Monoclinic Si3Te4 from first principles

Si3Te4 was built from Ge3Te4 (C2/m) by replacing Ge by Si.

Structure relaxed by r2SCAN in the program VASP. Relaxed separately: PBEsol (VASP) and the machine-learned potential SevenNet-l3i5.

Computing times, on virtual CPUs of a shared Intel Xeon server
Method | k-points | One run
r2SCAN (VASP) | 9×6×9 | not given
r2SCAN (GPAW) | 9×6×9 | 4.5 min on 8 CPUs
PBEsol (VASP) | 9×6×9 | not given
MS2 (GPAW) | 9×6×9 | 6.1 min on 6 CPUs
mTASK (VASP) | 9×6×9 | not given
HSE03 (VASP) | 8×6×8 | not given
SevenNet-l3i5 | n/a | under 1 s on 1 CPU
One run is the wall time to compute the 7-atom cell from scratch, at fixed geometry with those k-points, plus any analysis of its bands, orbitals and charges, which differs between methods. HSE03 (VASP) takes its exact exchange from every second k-point along each axis.

The density of states is a broadened average over interpolated bands, and can be 20% or more from the value at the Fermi level itself.

data_Si3Te4
_symmetry_space_group_name_H-M 'C2/m'
_symmetry_Int_Tables_number 12
_cell_length_a 15.272
_cell_length_b 3.905
_cell_length_c 6.926
_cell_angle_alpha 90
_cell_angle_beta 116.9
_cell_angle_gamma 90
loop_
_atom_site_label
_atom_site_fract_x
_atom_site_fract_y
_atom_site_fract_z
Si1 0 0 0
Si2 0.2529 0 0.2764
Te1 0.1274 0 0.4592
Te2 0.3742 0 0.0379

Formation energy (eV/atom): r2SCAN gives 0.171, PBEsol gives 0.074, SevenNet-l3i5 gives 0.170
Volume per atom (Å³): r2SCAN gives 26.31, PBEsol gives 25.17, SevenNet-l3i5 gives 27.09
Bulk modulus (GPa): SevenNet-l3i5 gives 23
Density of states within 0.4 eV of E_F (states/eV per atom): r2SCAN gives 0.31, PBEsol gives 0.32

It has no band gap in r2SCAN, and the states at the Fermi level are mainly Te p and Si s. It has none in HSE03 either.

At 0 K, SevenNet-l3i5 finds no imaginary vibration in a supercell of 14 atoms. In r2SCAN it is unstable against its elements.